Crystal record: BaAg3Ge (I4mm)

This crystal was modelled from BaAg3Sn (Fmm2) by replacing Sn by Pb, then replacing Pb by Ge.

How was it computed?
The geometry is from PBEsol (our DFT code, 420 eV cutoff) under symmetry constraints. Values from the hybrid HSE06 (our DFT code), the machine-learned potential PET-OMAD-S and r2SCAN (GPAW) follow a separate relaxation.

Computing times, on virtual CPUs of a shared AMD EPYC server
Method | k-points | One run
PBEsol (our DFT code) | 9×9×9 | 42 s on 1 CPU
r2SCAN (GPAW) | 9×9×9 | not given
HISS (our DFT code) | 7×7×7 | 2.1 min on 6 CPUs
HSE06 (our DFT code) | 7×7×7 | 63 s on 6 CPUs
PET-OMAD-S | n/a | under 1 s on 1 CPU
One run is the wall time to compute the 5-atom cell from scratch, at fixed geometry with those k-points, plus any analysis of its bands, orbitals and charges, which differs between methods.

HSE06 tends to make a metal's bands too wide and its moments too large, so a GGA is often nearer to measurement. The density of states is a broadened average over interpolated bands, and can be 20% or more from the value at the Fermi level itself.

What does the calculation predict?
Property | PBEsol | HSE06 | PET-OMAD-S | r2SCAN
Formation energy (eV/atom) | −0.246 | −0.243 | −0.237 | −0.255
Volume per atom (Å³) | 22.97 | 24.41 | 23.01 | 23.98
Bulk modulus (GPa) | n/a | 52 | 60 | n/a
Density of states at E_F (states/eV per atom) | 0.41 | 0.33 | n/a | 0.38
Shear modulus (GPa) | n/a | 20 | 17 | n/a
Debye temperature from elasticity (K) | n/a | 189 | 174 | n/a

It has no band gap in PBEsol. It has none in HISS or HSE06 either. r2SCAN-L in the program VASP has no result, as it failed a test of convergence.

What is known of its stability?
At 0 K, PBEsol finds a vibration that is very soft or unstable, though the hybrid HISS in our DFT code finds no imaginary vibration at the zone centre.

Where are the atoms?
data_BaAg3Ge
_symmetry_space_group_name_H-M 'I4mm'
_symmetry_Int_Tables_number 107
_cell_length_a 4.763
_cell_length_b 4.763
_cell_length_c 10.128
_cell_angle_alpha 90
_cell_angle_beta 90
_cell_angle_gamma 90
loop_
_atom_site_label
_atom_site_fract_x
_atom_site_fract_y
_atom_site_fract_z
Ag1 0 0 0.6168
Ag2 0 0.5 0.2622
Ge1 0 0 0.361
Ba1 0 0 0.0036